Relaxed structures: Sr3In2As4

In Sr3In2As4, a fraction x of the Sr atoms was replaced by Ca. Every composition used one cell of 9 atoms with 3 of these sites, and the atoms and the lattice relaxed.

Sr3In2As4 (C2/m), relaxed in r2SCAN+D3(BJ) (our DFT code):
{"group": "C2/m", "cell": {"a": 14.491, "b": 4.35, "c": 10.829, "beta": 128.59}, "sites": [["As", "4i", 0.0901, 0, 0.3721], ["As", "4i", 0.1899, 0.5, 0.1028], ["In", "4i", 0.1931, 0.5, 0.3429], ["Sr", "2a", 0, 0, 0], ["Sr", "4i", 0.1219, 0.5, 0.7742]]}

Sr3In2As4 (C2/m), relaxed in CAM-B3LYP (our DFT code):
{"group": "C2/m", "cell": {"a": 14.889, "b": 4.384, "c": 11.325, "beta": 130.18}, "sites": [["As", "4i", 0.0812, 0.5, 0.8836], ["As", "4i", 0.2403, 0.5, 0.6449], ["In", "4i", 0.1422, 0.5, 0.3468], ["Sr", "2a", 0, 0, 0], ["Sr", "4i", 0.1747, 0, 0.7934]]}

Sr2CaIn2As4 (C2/m), unstable to distortion according to a learned potential, relaxed in r2SCAN+D3(BJ) (our DFT code):
{"group": "C2/m", "cell": {"a": 14.225, "b": 4.262, "c": 10.384, "beta": 127.35}, "sites": [["As", "4i", 0.0878, 0, 0.3881], ["As", "4i", 0.1749, 0.5, 0.0864], ["Ca", "2a", 0, 0, 0], ["In", "4i", 0.1819, 0.5, 0.3386], ["Sr", "4i", 0.1301, 0.5, 0.7618]]}

Sr2CaIn2As4 (C2/m), unstable to distortion according to a learned potential, relaxed in CAM-B3LYP (our DFT code):
{"group": "C2/m", "cell": {"a": 14.65, "b": 4.316, "c": 11.234, "beta": 130.18}, "sites": [["As", "4i", 0.0793, 0.5, 0.8944], ["As", "4i", 0.2322, 0.5, 0.6401], ["Ca", "2a", 0, 0, 0], ["In", "4i", 0.1454, 0.5, 0.3438], ["Sr", "4i", 0.1684, 0, 0.7917]]}

SrCa2In2As4 (C2/m), relaxed in SOGGA11 (VASP):
{"group": "C2/m", "cell": {"a": 14.626, "b": 4.334, "c": 11.132, "beta": 128.05}, "sites": [["As", "4i", 0.0865, 0.5, 0.8782], ["As", "4i", 0.2434, 0.5, 0.6539], ["Ca", "4i", 0.1885, 0, 0.8099], ["In", "4i", 0.1381, 0.5, 0.3495], ["Sr", "2a", 0, 0, 0]]}

SrCa2In2As4 (C2/m), relaxed in r2SCAN+D3(BJ) (our DFT code):
{"group": "C2/m", "cell": {"a": 14.242, "b": 4.26, "c": 10.953, "beta": 129.54}, "sites": [["As", "4i", 0.0895, 0.5, 0.8857], ["As", "4i", 0.2323, 0.5, 0.6473], ["Ca", "4i", 0.1757, 0, 0.7964], ["In", "4i", 0.1418, 0.5, 0.346], ["Sr", "2a", 0, 0, 0]]}

Ca3In2As4 (C2/m), relaxed in SOGGA11 (VASP):
{"group": "C2/m", "cell": {"a": 14.457, "b": 4.274, "c": 10.972, "beta": 127.83}, "sites": [["As", "4i", 0.0843, 0.5, 0.8877], ["As", "4i", 0.2392, 0.5, 0.6536], ["Ca", "2a", 0, 0, 0], ["Ca", "4i", 0.1844, 0, 0.8091], ["In", "4i", 0.1398, 0.5, 0.3467]]}

Ca3In2As4 (C2/m), relaxed in r2SCAN+D3(BJ) (our DFT code):
{"group": "C2/m", "cell": {"a": 14.036, "b": 4.199, "c": 10.821, "beta": 129.58}, "sites": [["As", "4i", 0.0875, 0.5, 0.8964], ["As", "4i", 0.2255, 0.5, 0.6445], ["Ca", "2a", 0, 0, 0], ["Ca", "4i", 0.1691, 0, 0.7946], ["In", "4i", 0.1448, 0.5, 0.3432]]}
